Relaxed structures: HfZr2S2Te3Se

The Se and Te atoms of HfZr2S2Te3Se were arranged in different patterns on the sites that they share. All patterns used one cell of 18 atoms with 8 of these sites, and the atoms and the lattice relaxed.

HfZr2S2Te3Se (P1), Cm order with 44% unlike pairs, relaxed in r2SCAN+D3(BJ):
18
Lattice="-7.2336 1.9076 0.1577 -0.0002 7.6293 0.0002 -4.3588 -1.9074 -8.9586" pbc="T T T"
Zr -4.417 1.911 -8.951
Zr -4.417 5.726 -8.951
Se -9.335 0 -7.421
Se -9.335 3.815 -7.421
Te -5.584 -0.002 -7.132
Te -5.584 3.813 -7.132
Hf -2.977 0 -5.903
Hf -2.977 3.814 -5.903
Te -7.588 1.908 -4.619
Te -7.588 5.722 -4.619
S -3.693 1.907 -4.34
S -3.693 5.722 -4.34
Zr -1.574 1.907 -2.933
Zr -1.575 5.722 -2.932
Te -6.089 3.813 -1.631
Te -6.09 7.628 -1.631
S -2.238 3.815 -1.389
S -2.238 7.629 -1.389

HfZr2S2Te3Se (P1), Cm order with 44% unlike pairs, relaxed in rVV10:
18
Lattice="-7.2363 1.9174 0.1461 0.0007 7.6721 0.0004 -4.3772 -1.9189 -9.0543" pbc="T T T"
Se -9.321 -0.001 -7.523
Se -9.32 3.835 -7.522
Te -5.633 -0.001 -7.214
Te -5.633 3.835 -7.214
Hf -2.99 0 -5.964
Hf -2.99 3.836 -5.964
Te -7.568 1.917 -4.673
Te -7.568 5.753 -4.673
S -3.727 1.917 -4.381
S -3.727 5.753 -4.38
Zr -1.598 1.918 -2.954
Zr -1.597 5.754 -2.954
Te -6.056 3.835 -1.677
Te -6.055 7.671 -1.676
S -2.268 3.836 -1.394
S -2.268 7.672 -1.394
Zr -0.055 3.837 0
Zr -0.055 7.673 0.001

HfZr2S2Te3Se (P1), relaxed in rVV10:
18
Lattice="-7.3094 1.8824 -0.0424 0.0514 7.7242 -0.0257 -4.6685 -1.9308 -8.9099" pbc="T T T"
Zr -4.776 1.972 -8.918
Zr -4.779 5.769 -8.921
Te -9.418 -0.039 -7.783
Te -9.363 3.784 -7.792
Se -5.551 3.867 -7.149
Te -5.797 0.035 -7.003
Hf -3.177 3.86 -5.863
Hf -3.138 0.004 -5.791
Te -7.785 5.707 -4.811
Se -8.046 1.88 -4.667
S -3.876 1.963 -4.294
S -3.847 5.78 -4.309
Zr -1.71 1.907 -2.887
Zr -1.667 5.811 -2.938
Te -6.255 3.793 -1.882
Te -6.21 7.674 -1.929
S -2.33 3.879 -1.343
S -2.326 7.719 -1.318

HfZr2S2Te3Se (Cm), Cm order with 38% unlike pairs, relaxed in r2SCAN+D3(BJ):
{"group": "Cm", "cell": {"a": 14.45, "b": 3.836, "c": 9.24, "beta": 106.61}, "sites": [["Hf", "2a", 0.1601, 0.5, 0.3442], ["S", "2a", 0.1458, 0, 0.5171], ["S", "2a", 0.3111, 0.5, 0.8536], ["Se", "2a", 0.4724, 0, 0.2], ["Te", "2a", 0.0327, 0.5, 0.7995], ["Te", "2a", 0.1986, 0, 0.134], ["Te", "2a", 0.3667, 0.5, 0.4684], ["Zr", "2a", 0.323, 0, 0.6768], ["Zr", "2a", 0.4895, 0.5, 0.0064]]}

HfZr2S2Te3Se (started in Cm), Cm order with 38% unlike pairs, relaxed in rVV10:
18
Lattice="-7.2471 1.9314 -0.0281 0.0009 7.7289 0.0003 -4.6002 -1.9332 -8.9298" pbc="T T T"
Zr -4.776 1.931 -8.879
Zr -4.775 5.796 -8.879
Te -9.296 -0.002 -7.769
Te -9.296 3.863 -7.769
Se -5.559 -0.001 -7.142
Se -5.559 3.863 -7.142
Hf -3.197 0 -5.85
Hf -3.197 3.864 -5.85
Te -7.743 1.931 -4.778
Te -7.743 5.795 -4.778
S -3.874 1.932 -4.303
S -3.874 5.796 -4.303
Zr -1.715 1.932 -2.88
Zr -1.715 5.796 -2.879
Te -6.208 3.864 -1.829
Te -6.208 7.728 -1.829
S -2.371 3.864 -1.303
S -2.371 7.728 -1.302

HfZr2S2Te3Se (P1), Cm order with 31% unlike pairs, relaxed in r2SCAN+D3(BJ):
18
Lattice="-7.3673 1.9209 0.0793 0.0004 7.6852 0.0001 -4.5411 -1.9217 -8.8803" pbc="T T T"
Te -9.373 -0.001 -7.662
Te -9.373 3.842 -7.662
Te -5.654 0 -7.022
Te -5.654 3.842 -7.022
Hf -3.044 0 -5.825
Hf -3.044 3.842 -5.825
Te -7.788 1.921 -4.601
Te -7.787 5.763 -4.601
S -3.75 1.921 -4.315
S -3.749 5.764 -4.315
Zr -1.647 1.921 -2.858
Zr -1.646 5.764 -2.858
Se -6.562 3.842 -1.599
Se -6.562 7.685 -1.599
S -2.348 3.842 -1.338
S -2.348 7.685 -1.338
Zr -0.1 3.843 -0.063
Zr -0.1 7.685 -0.063

HfZr2S2Te3Se (P1), Cm order with 31% unlike pairs, relaxed in rVV10:
18
Lattice="-7.3716 1.9354 0.0465 0.0009 7.7451 0.0003 -4.5844 -1.9372 -8.9609" pbc="T T T"
Te -9.383 -0.002 -7.777
Te -9.382 3.871 -7.777
Te -5.71 -0.001 -7.09
Te -5.71 3.872 -7.09
Hf -3.073 0 -5.868
Hf -3.073 3.872 -5.868
Te -7.787 1.935 -4.669
Te -7.786 5.807 -4.669
S -3.799 1.936 -4.347
S -3.798 5.808 -4.346
Zr -1.682 1.936 -2.869
Zr -1.682 5.809 -2.869
Se -6.539 3.872 -1.67
Se -6.539 7.744 -1.67
S -2.384 3.872 -1.335
S -2.384 7.745 -1.335
Zr -0.094 0 -0.079
Zr -0.094 3.873 -0.078
